Relaxed structures: Y8Zn2In

Films of Y8Zn2In were cut with (010) or (110) faces. Each has the bulk's composition, and bare surfaces. Indices refer to the conventional cell of the ordered crystal (C2/m). The in-plane lattice was held at the bulk's, and all atoms relaxed.

Y8Zn2In (C2/m), relaxed in PBEsol:
{"group": "C2/m", "cell": {"a": 15.961, "b": 5.105, "c": 8.195, "beta": 118.78}, "sites": [["In", "2a", 0, 0, 0], ["Y", "4i", 0.0647, 0.5, 0.7237], ["Y", "4i", 0.1058, 0, 0.4628], ["Y", "4i", 0.1485, 0.5, 0.2091], ["Y", "4i", 0.1852, 0, 0.9649], ["Zn", "4i", 0.2181, 0.5, 0.6192]]}

The (010) surface of Y8Zn2In (C2/m), 7.7 Å film, relaxed in r2SCAN:
33
Lattice="14.3165 -0.0055 0 -0.3134 8.3065 0 0 0 18.1062" pbc="T T F"
Y 4.472 2.439 6.178
Y 9.531 5.861 6.178
Y 0.917 2.816 6.41
Y 13.086 5.485 6.41
Y 8.609 1.352 6.597
Y 5.395 6.949 6.597
Y 12.193 0.542 6.658
Zn 11.074 3.314 6.696
Zn 2.929 4.987 6.696
Y 1.81 7.759 6.658
In 7.002 4.15 6.799
In 0 0 9.053
Zn 10.345 0.979 9.053
Y 6.085 1.286 9.053
Y 2.651 1.843 9.053
Y 12.933 3.026 9.053
Y 9.254 3.757 9.053
Y 4.749 4.544 9.053
Y 1.071 5.275 9.053
Y 11.353 6.458 9.053
Y 7.919 7.015 9.053
Zn 3.658 7.322 9.053
In 7.002 4.15 11.307
Y 12.193 0.542 11.448
Zn 11.074 3.314 11.41
Zn 2.929 4.987 11.41
Y 1.81 7.759 11.448
Y 8.609 1.352 11.509
Y 5.395 6.949 11.509
Y 0.917 2.816 11.697
Y 13.086 5.485 11.697
Y 4.472 2.439 11.929
Y 9.531 5.861 11.929

The (010) surface of Y8Zn2In (C2/m), 7.7 Å film, relaxed in PBEsol:
33
Lattice="13.9978 0.0035 0 -0.3012 8.1902 0 0 0 18.1062" pbc="T T F"
Y 4.376 2.311 6.229
Y 9.32 5.882 6.229
Y 0.884 2.751 6.488
Y 12.812 5.443 6.488
Y 8.385 1.302 6.632
Y 5.312 6.892 6.632
Y 11.92 0.553 6.679
Zn 10.765 3.302 6.738
In 6.848 4.097 6.738
Zn 2.932 4.892 6.738
Y 1.776 7.64 6.679
In 0 0 9.053
Zn 10.116 1.004 9.053
Y 5.957 1.247 9.053
Y 2.626 1.793 9.053
Y 12.607 2.999 9.053
Y 8.973 3.744 9.053
Y 4.724 4.45 9.053
Y 1.09 5.194 9.053
Y 11.07 6.401 9.053
Y 7.74 6.947 9.053
Zn 3.581 7.19 9.053
Y 11.92 0.553 11.427
Zn 10.765 3.302 11.368
In 6.848 4.097 11.368
Zn 2.932 4.892 11.368
Y 1.776 7.64 11.427
Y 8.385 1.302 11.474
Y 5.312 6.892 11.474
Y 0.884 2.751 11.618
Y 12.812 5.443 11.618
Y 4.376 2.311 11.877
Y 9.32 5.882 11.877

The (110) surface of Y8Zn2In (C2/m), 14.4 Å film, relaxed in r2SCAN:
33
Lattice="8.3124 0.0055 0 -3.8886 7.6028 0 0 0 26.768" pbc="T T F"
Y -0.635 7.537 6.38
Y 3.775 6.664 7.061
Y -1.567 4.048 7.299
Zn 1.079 5.616 7.522
Y 2.962 3.208 8.105
In 0.087 1.803 8.723
Y 5.3 0.552 9.081
Y -2.068 6.828 9.268
Zn 3.394 5.683 9.912
Y 0.547 4.686 10.265
Y 5.505 3.642 10.566
Y 2.799 1.805 11.259
Y 7.753 0.653 11.693
Zn 0.985 7.38 12
Y -1.706 6.08 12.461
Y 2.986 5.035 12.879
In 0.002 3.578 13.384
Y 5.331 2.126 13.889
Y 1.711 1.076 14.307
Zn 3.444 7.384 14.768
Y 0.564 6.508 15.075
Y 5.518 5.356 15.509
Y 2.812 3.52 16.202
Y -0.542 2.47 16.503
Zn 4.923 1.479 16.856
Y 2.072 0.328 17.5
Y 3.017 6.61 17.687
In -0.083 5.353 18.045
Y 5.355 3.953 18.663
Zn 7.238 1.546 19.246
Y 1.571 3.109 19.469
Y 4.542 0.497 19.707
Y -3.249 7.222 20.388

The (110) surface of Y8Zn2In (C2/m), 14.4 Å film, relaxed in PBEsol:
33
Lattice="8.1957 -0.0019 0 -3.8407 7.4463 0 0 0 26.768" pbc="T T F"
Y -0.87 7.405 6.538
Y 3.71 6.449 7.141
Y -1.69 3.969 7.363
Zn 0.941 5.435 7.581
Y 2.934 3.156 8.216
In 0.093 1.735 8.677
Y 5.21 0.494 9.117
Y -2.079 6.641 9.378
Zn 3.306 5.592 9.994
Y 0.512 4.528 10.331
Y 5.408 3.536 10.601
Y 2.782 1.725 11.275
Y 7.647 0.674 11.703
Zn 1.003 7.165 12.037
Y -1.716 5.933 12.487
Y 2.973 4.87 12.905
In -0.001 3.503 13.384
Y 5.221 2.133 13.863
Y 1.715 1.072 14.281
Zn 3.351 7.286 14.731
Y 0.547 6.33 15.065
Y 5.412 5.279 15.493
Y 2.786 3.468 16.167
Y -0.513 2.478 16.437
Zn 4.888 1.412 16.775
Y 2.077 0.365 17.39
Y 2.984 6.509 17.651
In -0.095 5.27 18.091
Y 5.26 3.848 18.552
Zn 7.253 1.569 19.187
Y 1.689 3.037 19.405
Y 4.484 0.555 19.627
Y -2.973 7.047 20.23
